Tl2LiBiCl6 (P4/mmm)

Tl2LiBiCl6 was modelled from Cs2LiBiI6 (P4/mmm; itself made from CsPbI3 by substitution) by replacing I by Cl, then replacing Cs by Tl.

How was it computed?
We optimised the atoms and lattice with plane-wave PBEsol in VASP, keeping the symmetry. We then ran the hybrid HSE06@PBE (GPAW) on the result. For comparison we relaxed it with the machine-learned potential PET-OMat-S.

Computing times, on virtual CPUs of a shared server
Method | k-points | One run
PBEsol (VASP) | 5×5×3 | not given
r2SCAN (VASP) | 5×5×3 | not given
HSE06@PBE (GPAW) | 3×3×1 | 45 s on 2 CPUs
PET-OMat-S | n/a | under 1 s on 1 CPU
One run is the wall time to compute the 10-atom cell from scratch, at fixed geometry with those k-points, plus any analysis of its bands, orbitals and charges, which differs between methods.

A machine-learned potential finds that this structure, once disturbed, distorts and gains at least 31 meV per atom. Spin-orbit coupling is left out of the properties listed below, though the crystal holds Bi and Tl.

Where are the atoms?
{"space_group": "P4/mmm (No. 123)", "abc_angstrom": [5.254, 5.254, 10.444], "angles": [90, 90, 90], "sites": [["Li", "1a", 0, 0, 0], ["Cl", "2f", 0, 0.5, 0], ["Cl", "2g", 0, 0, 0.2456], ["Cl", "2e", 0, 0.5, 0.5], ["Tl", "2h", 0.5, 0.5, 0.1751], ["Bi", "1b", 0, 0, 0.5]]}

What is known of its stability?
At 0 K, PBEsol finds a vibration that is very soft or unstable.

What does the calculation predict?
Band gap (eV): PBEsol gives 1.52, HSE06@PBE gives 2.17
Formation energy (eV/atom): PBEsol gives −1.132, PET-OMat-S gives −1.302
Volume per atom (Å³): PBEsol gives 28.83, PET-OMat-S gives 31.09
Highest TO phonon at Γ (cm⁻¹): PBEsol gives 258, PET-OMat-S gives 242

In PBEsol the gap is direct; the valence edge is mainly Cl p and Bi s; the conduction edge is mainly Bi p.